Relaxed structures: Sr2CuTl2O6

A uniaxial stress strained Sr2CuTl2O6 along [010]. Positive strain is tensile. Indices refer to the conventional cell of the ordered crystal (Cmce). On the tetragonal axes of the simpler crystal in which Cu and Sr aren't told apart, [010] is of the type <001>. The atoms and the rest of the lattice relaxed, so that the only stress is the imposed one.

Sr2CuTl2O6 (Cmce), -0.8% uniaxial strain along [010], relaxed in PBEsol (VASP):
{"group": "Cmce", "cell": {"a": 5.289, "b": 22.331, "c": 5.326}, "sites": [["Cu", "4a", 0, 0, 0], ["O", "8e", 0.25, 0.0001, 0.75], ["O", "8f", 0, 0.1079, 0.0025], ["O", "8f", 0, 0.207, 0.5266], ["Sr", "8f", 0, 0.0783, 0.499], ["Tl", "8f", 0, 0.1991, 0.9893]]}

Sr2CuTl2O6 (Cmce), -1.6% uniaxial strain along [010], relaxed in PBEsol (VASP):
{"group": "Cmce", "cell": {"a": 5.301, "b": 22.151, "c": 5.34}, "sites": [["Cu", "4a", 0, 0, 0], ["O", "8e", 0.25, 0.0002, 0.75], ["O", "8f", 0, 0.1073, 0.0028], ["O", "8f", 0, 0.2064, 0.5277], ["Sr", "8f", 0, 0.0785, 0.4989], ["Tl", "8f", 0, 0.1991, 0.9888]]}

Sr2CuTl2O6 (Cmce), -2.4% uniaxial strain along [010], relaxed in PBEsol (VASP):
{"group": "Cmce", "cell": {"a": 5.314, "b": 21.971, "c": 5.356}, "sites": [["Cu", "4a", 0, 0, 0], ["O", "8e", 0.25, 0.0002, 0.75], ["O", "8f", 0, 0.1067, 0.0031], ["O", "8f", 0, 0.2058, 0.529], ["Sr", "8f", 0, 0.0786, 0.4988], ["Tl", "8f", 0, 0.1991, 0.9883]]}

Sr2CuTl2O6 (Cmce), -2.4% uniaxial strain along [010], other dimensions held, relaxed in PBEsol (VASP):
{"group": "Cmce", "cell": {"a": 5.276, "b": 21.971, "c": 5.311}, "sites": [["Cu", "4a", 0, 0, 0], ["O", "8e", 0.25, 0.0001, 0.75], ["O", "8f", 0, 0.1066, 0.0026], ["O", "8f", 0, 0.2056, 0.5227], ["Sr", "8f", 0, 0.0789, 0.4992], ["Tl", "8f", 0, 0.199, 0.9911]]}
